Tetragonal CaMgRh2N2 from first principles

CaMgRh2N2 was derived from CaRhN (P4/mmm) by replacing 50% of the Ca by Mg in an ordered pattern.

We optimised the atoms and lattice with plane-wave PBEsol in our DFT code, keeping the symmetry. For comparison we relaxed it with the hybrid HSE06 (our DFT code), the machine-learned potential PET-OMAD-S and the hybrid HSE12s (our DFT code).

Computing times, on virtual CPUs of a shared AMD EPYC server
Method | k-points | One run
PBEsol (our DFT code) | 7×7×9 | 19 s on 1 CPU
r2SCAN (our DFT code) | 7×7×9 | 17 s on 1 CPU
HSE06 (our DFT code) | 6×6×7 | 47 s on 2 CPUs
HSE12s (our DFT code) | 6×6×7 | 42 s on 2 CPUs
RPA@r2SCAN (VASP) | n/a | not given
PET-OMAD-S | n/a | under 1 s on 1 CPU
PBEsol+DMFT (w2dynamics) | 12×8×8 | not given
One run is the wall time to compute the 6-atom cell from scratch, at fixed geometry with those k-points, plus any analysis of its bands, orbitals and charges, which differs between methods. The RPA's time for a cell covers about twenty starts of its program, on the primitive cell and several k-meshes, which count as one run. DMFT's k-points and times are for primitive cells, which can have fewer atoms, and one run covers its bands and all the iterations of its loop.

PBEsol: This metal's phonons change too much with the k-mesh or smearing to give. HSE06 tends to make a metal's bands too wide and its moments too large, so a GGA is often nearer to measurement. HSE12s tends to make a metal's bands too wide and its moments too large, so a GGA is often nearer to measurement. HSE12s is a refit of the screened hybrid HSE06, with more exact exchange of half the range. The density of states is a broadened average over interpolated bands, and can be 20% or more from the value at the Fermi level itself.

The crystal is tetragonal (P4/mmm). Its primitive cell in JSON:
{"lattice_angstrom": [[3.3542, -3.3542, 0.0], [3.3542, 3.3542, 0.0], [0.0, 0.0, 3.7579]], "species": ["N", "N", "Mg", "Ca", "Rh", "Rh"], "fractional": [[0.0, 0.5, 0.0], [0.5, 0.0, 0.0], [0.0, 0.0, 0.0], [0.5, 0.5, 0.0], [0.0, 0.5, 0.5], [0.5, 0.0, 0.5]]}

At 0 K, PBEsol finds no imaginary vibration at the zone centre, though HSE06 finds almost no stiffness against one strain. The RPA's numerical error is about 5 meV per atom in a crystal with a clear gap and 15 in one without, or at times three times that, so it doesn't resolve smaller differences. In RPA@r2SCAN (VASP), at the PBEsol geometry and so with some strain energy, this crystal's formation energy from the elements is −0.325 eV/atom.

Property | PBEsol | HSE06 | PET-OMAD-S | HSE12s
Formation energy (eV/atom) | −0.447 | −0.377 | −0.432 | n/a
Volume per atom (Å³) | 14.09 | 14.57 | 13.78 | 14.50
Bulk modulus (GPa) | 130 | n/a | n/a | 123
Density of states at E_F (states/eV per atom) | 0.47 | 0.33 | n/a | 0.33
Shear modulus (GPa) | 51 | n/a | n/a | 41
Debye temperature from elasticity (K) | 408 | n/a | n/a | 370

It has no band gap in PBEsol. It has none in HSE06 or HSE12s either. Local-orbital WC in the program SIESTA disagrees on the formation energy, giving −0.628 eV/atom. Dynamical mean-field theory (PBEsol+DMFT in w2dynamics; U = 4.5 eV and J = 0.67 eV on Rh d; a static U of 6 eV on N p) describes the paramagnet at 600 K. Such results depend on U and J, and some true Mott insulators stay metals. The paramagnet is a Fermi liquid. It has a mass enhancement of 1.1 and no large unscreened d moment.